SrTlMnO3 (Cmce)

The starting structure is that of KBaFeO3 (Cmce), with Fe replaced by Mn, Ba replaced by Sr, and K replaced by Tl.

Method
VASP relaxed the atoms and the lattice in PBE+U, with PBE PAW potentials (O, Mn_pv, Sr_sv, Tl_d), a 520 eV cutoff, Gaussian smearing of 0.05 eV, U = 3.9 eV on Mn d and 5×5×2 k-points along the computed cell's own vectors. r2SCAN was run once at that geometry, with no U, from the same starting spins. The spins are collinear and spin–orbit coupling is left out, so no moment has an orbital part. An atom's moment is the part within a sphere round it, so the atoms' moments needn't add up to the cell's. In a test, such moments on V to Ni lay typically 0.2 to 0.4 μB from measured ordered moments. In a test, a search of spin orders like the one below ended with antiparallel spins for three in four known antiferromagnets, and with parallel ones for seven in eight ferromagnets.

Computing times, on virtual CPUs of a shared Intel Xeon server
Method | k-points | Work | Runs | Total CPU time
PBE+U (VASP) | 5×5×2 | 1 cell of 24 atoms, relaxed | 7 | 5.8 h
r2SCAN (VASP) | 5×5×2 | 1 cell of 24 atoms, fixed geometry | 1 | 1.7 h
A total includes any relaxation, mostly from another method's geometry, and further runs for band edges, spin states, other properties or references, whose cells and meshes can differ.

A machine-learned potential finds that the relaxed structure, once disturbed, distorts and gains about 31 meV per atom or more. In a metal, r2SCAN tends to overstate moments. The PBE+U formation energy is against the pure elements, each relaxed by the same method but with no U on Mn. It includes the fitted corrections of Wang et al. (2021) that the Materials Project uses: −0.687 eV for each O and −1.668 eV for each Mn. In a test on known compounds, such values lay typically 0.05 eV per atom from measured enthalpies, and over 0.18 in one case of ten. It doesn't show whether the crystal is stable against other compounds.

Structure
The crystal is orthorhombic (Cmce). Its 24-atom cell in JSON:
{"lattice_angstrom": [[2.8499, -5.5784, 0.0], [2.8499, 5.5784, 0.0], [0.0, 0.0, 12.7951]], "species": ["O", "O", "O", "O", "O", "O", "O", "O", "O", "O", "O", "O", "Mn", "Mn", "Mn", "Mn", "Sr", "Sr", "Sr", "Sr", "Tl", "Tl", "Tl", "Tl"], "fractional": [[0.4497, 0.0503, 0.25], [0.0503, 0.4497, 0.75], [0.5503, 0.9497, 0.75], [0.9497, 0.5503, 0.25], [0.9291, 0.0709, 0.393], [0.0709, 0.9291, 0.607], [0.5709, 0.4291, 0.893], [0.1715, 0.8285, 0.0501], [0.6715, 0.3285, 0.4499], [0.3285, 0.6715, 0.5501], [0.8285, 0.1715, 0.9499], [0.4291, 0.5709, 0.107], [0.7249, 0.2751, 0.829], [0.2249, 0.7751, 0.671], [0.2751, 0.7249, 0.171], [0.7751, 0.2249, 0.329], [0.1466, 0.8534, 0.4219], [0.3534, 0.6466, 0.9219], [0.6466, 0.3534, 0.0781], [0.8534, 0.1466, 0.5781], [0.9695, 0.0305, 0.1405], [0.0305, 0.9695, 0.8595], [0.5305, 0.4695, 0.6405], [0.4695, 0.5305, 0.3595]]}

Spin moments in μB, in the same order of atoms:
PBE+U: −0.05 −0.05 −0.05 −0.05 −0.03 −0.03 −0.03 −0.06 −0.06 −0.06 −0.06 −0.03 3.93 3.93 3.93 3.93 0.01 0.01 0.01 0.01 0.00 0.00 0.00 0.00
r2SCAN: 0.03 0.03 0.03 0.03 0.04 0.04 0.04 0.02 0.02 0.02 0.02 0.04 3.66 3.66 3.66 3.66 0.01 0.01 0.01 0.01 0.01 0.01 0.01 0.01

Results
Property | Method and value
Net spin moment of the 24-atom cell | PBE+U gives 16.00 μB, r2SCAN gives 16.00 μB
Formation energy | PBE+U gives −1.999 eV/atom
Volume | PBE+U gives 16.95 Å³ per atom

In PBE+U the state given has parallel spins, and no gap or one of under 0.1 eV. Its spins started with sizes of 5 μB on Mn. The crystal was first relaxed from a start with parallel spins, and two other patterns of signs were then tried at that geometry. The first state is the one given. The nearest other had antiparallel spins that cancel, and lay 2 meV per atom of Mn above it. So small a difference leaves the true order open. The relaxation kept the symmetry of the atoms and their starting spins. Any distortions of under 0.02 Å were then averaged out.